Relaxed structures: TiMo3SSe7

In TiMo3SSe7, every Mo atom was replaced by V, Nb, Sn or Ta. Each began in the structure of TiMo3SSe7, and the atoms and the lattice relaxed within its symmetry.

TiMo3SSe7 (Pm), relaxed in optB88-vdW (SIESTA):
{"group": "Pm", "cell": {"a": 5.858, "b": 3.361, "c": 12.936, "beta": 90.12}, "sites": [["Mo", "1a", 0.1658, 0, 0.7483], ["Mo", "1b", 0.3284, 0.5, 0.2543], ["Mo", "1b", 0.6655, 0.5, 0.748], ["S", "1a", 0.1704, 0, 0.3698], ["Se", "1a", 0.1695, 0, 0.122], ["Se", "1a", 0.8327, 0, 0.6181], ["Se", "1a", 0.8329, 0, 0.8785], ["Se", "1b", 0.3316, 0.5, 0.6177], ["Se", "1b", 0.3336, 0.5, 0.8785], ["Se", "1b", 0.6669, 0.5, 0.3837], ["Se", "1b", 0.6683, 0.5, 0.1256], ["Ti", "1a", 0.8346, 0, 0.2554]]}

TiV3SSe7 (Pm), spin-polarized, relaxed in rev-vdW-DF2 (VASP):
{"group": "Pm", "cell": {"a": 5.8, "b": 3.342, "c": 12.442, "beta": 90.17}, "sites": [["S", "1a", 0.1764, 0, 0.3675], ["Se", "1a", 0.1739, 0, 0.1214], ["Se", "1a", 0.8316, 0, 0.6219], ["Se", "1a", 0.8327, 0, 0.8766], ["Se", "1b", 0.3306, 0.5, 0.6215], ["Se", "1b", 0.3327, 0.5, 0.8764], ["Se", "1b", 0.6621, 0.5, 0.3842], ["Se", "1b", 0.6626, 0.5, 0.1235], ["Ti", "1a", 0.8361, 0, 0.2547], ["V", "1a", 0.165, 0, 0.7492], ["V", "1b", 0.3313, 0.5, 0.2539], ["V", "1b", 0.6651, 0.5, 0.7492]]}

TiNb3SSe7 (Pm), spin-polarized, relaxed in rev-vdW-DF2 (VASP):
{"group": "Pm", "cell": {"a": 5.97, "b": 3.444, "c": 12.687, "beta": 90.43}, "sites": [["Nb", "1a", 0.1713, 0, 0.7486], ["Nb", "1b", 0.3306, 0.5, 0.2552], ["Nb", "1b", 0.6595, 0.5, 0.7485], ["S", "1a", 0.1665, 0, 0.3711], ["Se", "1a", 0.1656, 0, 0.1199], ["Se", "1a", 0.8313, 0, 0.6177], ["Se", "1a", 0.8347, 0, 0.8796], ["Se", "1b", 0.329, 0.5, 0.6143], ["Se", "1b", 0.3331, 0.5, 0.8826], ["Se", "1b", 0.6687, 0.5, 0.1251], ["Se", "1b", 0.6718, 0.5, 0.383], ["Ti", "1a", 0.8376, 0, 0.2543]]}

TiSn3SSe7 (Pm), relaxed in rev-vdW-DF2 (VASP):
{"group": "Pm", "cell": {"a": 6.634, "b": 3.778, "c": 12.044, "beta": 100.19}, "sites": [["S", "1a", 0.1045, 0, 0.3687], ["Se", "1a", 0.405, 0, 0.1249], ["Se", "1a", 0.5362, 0, 0.6111], ["Se", "1a", 0.9595, 0, 0.8855], ["Se", "1b", 0.038, 0.5, 0.6116], ["Se", "1b", 0.4613, 0.5, 0.8851], ["Se", "1b", 0.6347, 0.5, 0.3796], ["Se", "1b", 0.8538, 0.5, 0.1283], ["Sn", "1a", 0.248, 0, 0.7487], ["Sn", "1b", 0.2441, 0.5, 0.2462], ["Sn", "1b", 0.7491, 0.5, 0.7478], ["Ti", "1a", 0.7656, 0, 0.2626]]}

TiTa3SSe7 (Pm), relaxed in rev-vdW-DF2 (VASP):
{"group": "Pm", "cell": {"a": 5.95, "b": 3.435, "c": 12.868, "beta": 90.2}, "sites": [["S", "1a", 0.1662, 0, 0.3694], ["Se", "1a", 0.1662, 0, 0.1222], ["Se", "1a", 0.8325, 0, 0.6183], ["Se", "1a", 0.8337, 0, 0.8787], ["Se", "1b", 0.3305, 0.5, 0.6165], ["Se", "1b", 0.3328, 0.5, 0.8803], ["Se", "1b", 0.668, 0.5, 0.1256], ["Se", "1b", 0.6697, 0.5, 0.3826], ["Ta", "1a", 0.169, 0, 0.7486], ["Ta", "1b", 0.3337, 0.5, 0.2552], ["Ta", "1b", 0.6627, 0.5, 0.7484], ["Ti", "1a", 0.8351, 0, 0.2543]]}

TiTa3SSe7 (Pm), relaxed in optB88-vdW (SIESTA):
{"group": "Pm", "cell": {"a": 6.01, "b": 3.472, "c": 12.877, "beta": 90.24}, "sites": [["S", "1a", 0.1691, 0, 0.3698], ["Se", "1a", 0.1667, 0, 0.1217], ["Se", "1a", 0.832, 0, 0.6181], ["Se", "1a", 0.8336, 0, 0.8788], ["Se", "1b", 0.3295, 0.5, 0.6155], ["Se", "1b", 0.3322, 0.5, 0.881], ["Se", "1b", 0.667, 0.5, 0.1254], ["Se", "1b", 0.6707, 0.5, 0.383], ["Ta", "1a", 0.1703, 0, 0.7485], ["Ta", "1b", 0.3326, 0.5, 0.256], ["Ta", "1b", 0.6604, 0.5, 0.7483], ["Ti", "1a", 0.8359, 0, 0.2539]]}

TiV3SSe7 (Pm), held on the lattice of TiMo3SSe7, spin-polarized, relaxed in r2SCAN+D3(BJ) (VASP):
{"group": "Pm", "cell": {"a": 5.788, "b": 3.316, "c": 12.783, "beta": 90.13}, "sites": [["S", "1a", 0.1754, 0, 0.365], ["Se", "1a", 0.1739, 0, 0.1258], ["Se", "1a", 0.8324, 0, 0.6248], ["Se", "1a", 0.8329, 0, 0.8723], ["Se", "1b", 0.3312, 0.5, 0.6247], ["Se", "1b", 0.3332, 0.5, 0.8722], ["Se", "1b", 0.6617, 0.5, 0.3811], ["Se", "1b", 0.6635, 0.5, 0.1279], ["Ti", "1a", 0.8348, 0, 0.2554], ["V", "1a", 0.1652, 0, 0.7486], ["V", "1b", 0.3307, 0.5, 0.254], ["V", "1b", 0.6652, 0.5, 0.7483]]}

TiV3SSe7 (Pm), held on the lattice of TiMo3SSe7, spin-polarized, relaxed in rev-vdW-DF2 (VASP):
{"group": "Pm", "cell": {"a": 5.78, "b": 3.314, "c": 12.788, "beta": 90.12}, "sites": [["S", "1a", 0.1754, 0, 0.3652], ["Se", "1a", 0.1732, 0, 0.1244], ["Se", "1a", 0.8329, 0, 0.624], ["Se", "1a", 0.8335, 0, 0.8735], ["Se", "1b", 0.3318, 0.5, 0.6237], ["Se", "1b", 0.3337, 0.5, 0.8735], ["Se", "1b", 0.6607, 0.5, 0.3824], ["Se", "1b", 0.6619, 0.5, 0.1262], ["Ti", "1a", 0.8348, 0, 0.2551], ["V", "1a", 0.166, 0, 0.7489], ["V", "1b", 0.3306, 0.5, 0.2544], ["V", "1b", 0.6655, 0.5, 0.7486]]}
